Ru4AlCo3 (Pmm2)

This crystal was modelled from Ru4RhCo3 (Pmm2; itself made from Ru by substitution) by replacing Rh by Al.

PBEsol: plane-wave DFT (VASP), gave the structure
PET-OMat-S: machine-learned potential, relaxed for itself

Computing times, on virtual CPUs of a shared server
Method | k-points | One run
PBEsol (VASP) | 15×10×5 | 4.6 min on 12 CPUs
PET-OMat-S | n/a | under 1 s on 1 CPU
One run is the wall time to compute the 8-atom cell from scratch, at fixed geometry with those k-points, plus any analysis of its bands, orbitals and charges, which differs between methods.

The density of states is a broadened average over interpolated bands, and can be 20% or more from the value at the Fermi level itself. The spins were started parallel, and another order may lie lower.

The crystal is orthorhombic (Pmm2). Its primitive cell in POSCAR format:
Ru4AlCo3
1.0
-2.6433 0 0
0 -4.1202 0
0 0 8.9634
Co Ru Al
3 4 1
Direct
0.5 0 0.6624
0 0 0.4237
0 0.5 0.0844
0.5 0.5 0.8325
0 0 0.916
0 0.5 0.5829
0.5 0.5 0.3314
0.5 0 0.1667

At 0 K, PET-OMat-S finds no imaginary vibration in a supercell of 64 atoms.

Property | PBEsol | PET-OMat-S
Formation energy (eV/atom) | −0.001 | 0.004
Spin moment per atom (μB) | 0.18 | n/a
Volume per atom (Å³) | 12.20 | 12.64
Bulk modulus (GPa) | n/a | 215
Density of states at E_F (states/eV per atom) | 1.20 | n/a

It has no band gap in PBEsol, and the states at the Fermi level are mainly Co d and Ru d.